Relaxed structures: Cr2F5

In Cr2F5, every Cr atom was replaced by Mo or W. Each began in the structure of Cr2F5, and the atoms and the lattice relaxed within its symmetry.

Cr2F5 (C2/c), spin-polarized, relaxed in LDA (VASP):
{"group": "C2/c", "cell": {"a": 7.572, "b": 7.224, "c": 6.978, "beta": 120.7}, "sites": [["Cr", "4c", 0.25, 0.25, 0], ["Cr", "4d", 0.25, 0.25, 0.5], ["F", "4e", 0, 0.3303, 0.25], ["F", "8f", 0.1283, 0.2823, 0.6798], ["F", "8f", 0.1648, 0.0018, 0.4528]]}

Mo2F5 (C2/c), relaxed in LDA (VASP):
{"group": "C2/c", "cell": {"a": 7.922, "b": 7.779, "c": 6.202, "beta": 121.34}, "sites": [["F", "4e", 0, 0.3854, 0.25], ["F", "8f", 0.0502, 0.2618, 0.6161], ["F", "8f", 0.19, 0.0002, 0.9453], ["Mo", "4c", 0.25, 0.25, 0], ["Mo", "4d", 0.25, 0.25, 0.5]]}

Mo2F5 (C2/c), relaxed in PBEsol (CP2K):
{"group": "C2/c", "cell": {"a": 8.038, "b": 7.859, "c": 6.327, "beta": 121.21}, "sites": [["F", "4e", 0, 0.3809, 0.25], ["F", "8f", 0.0526, 0.262, 0.6187], ["F", "8f", 0.1916, 0.0004, 0.9465], ["Mo", "4c", 0.25, 0.25, 0], ["Mo", "4d", 0.25, 0.25, 0.5]]}

W2F5 (C2/c), relaxed in PBEsol (CP2K):
{"group": "C2/c", "cell": {"a": 9.784, "b": 7.898, "c": 5.973, "beta": 125.72}, "sites": [["F", "4e", 0, 0.3367, 0.75], ["F", "8f", 0.0583, 0.2398, 0.4778], ["F", "8f", 0.2486, 0.0109, 0.2511], ["W", "4a", 0, 0, 0], ["W", "4b", 0, 0.5, 0]]}

Mo2F5 (C2/c), held on the lattice of Cr2F5, spin-polarized, relaxed in LDA (VASP):
{"group": "C2/c", "cell": {"a": 7.571, "b": 7.224, "c": 6.98, "beta": 120.71}, "sites": [["F", "4e", 0, 0.3862, 0.25], ["F", "8f", 0.0736, 0.2951, 0.6426], ["F", "8f", 0.1359, 0.0001, 0.9507], ["Mo", "4c", 0.25, 0.25, 0], ["Mo", "4d", 0.25, 0.25, 0.5]]}
